Relaxed structures: Sn6S

Biaxial strain was applied to Sn6S in the (0001) plane. Positive strain is tensile. The atoms and the rest of the lattice relaxed, so that the only stress is the imposed one.

Sn6S (P-31c), -1% biaxial strain in the (0001) plane, relaxed in rev-vdW-DF2 (VASP):
{"group": "P-31c", "cell": {"a": 6.208, "c": 10.914}, "sites": [["S", "2d", "1/3", "2/3", 0.75], ["Sn", "12i", 0.065, 0.3395, 0.382]]}

Sn6S (P-31c), -0.5% biaxial strain in the (0001) plane, relaxed in rev-vdW-DF2 (VASP):
{"group": "P-31c", "cell": {"a": 6.24, "c": 10.871}, "sites": [["S", "2d", "1/3", "2/3", 0.75], ["Sn", "12i", 0.0651, 0.3399, 0.382]]}

Sn6S (P-31c), +0.5% biaxial strain in the (0001) plane, relaxed in rev-vdW-DF2 (VASP):
{"group": "P-31c", "cell": {"a": 6.302, "c": 10.782}, "sites": [["S", "2d", "1/3", "2/3", 0.75], ["Sn", "12i", 0.065, 0.3408, 0.3819]]}

Sn6S (P-31c), +1% biaxial strain in the (0001) plane, relaxed in rev-vdW-DF2 (VASP):
{"group": "P-31c", "cell": {"a": 6.334, "c": 10.736}, "sites": [["S", "2d", "1/3", "2/3", 0.75], ["Sn", "12i", 0.065, 0.3412, 0.3819]]}

Sn6S (P-31c), +1% biaxial strain in the (0001) plane, other dimensions held, relaxed in rev-vdW-DF2 (VASP):
{"group": "P-31c", "cell": {"a": 6.334, "c": 10.827}, "sites": [["S", "2d", "1/3", "2/3", 0.75], ["Sn", "12i", 0.0647, 0.3407, 0.3818]]}
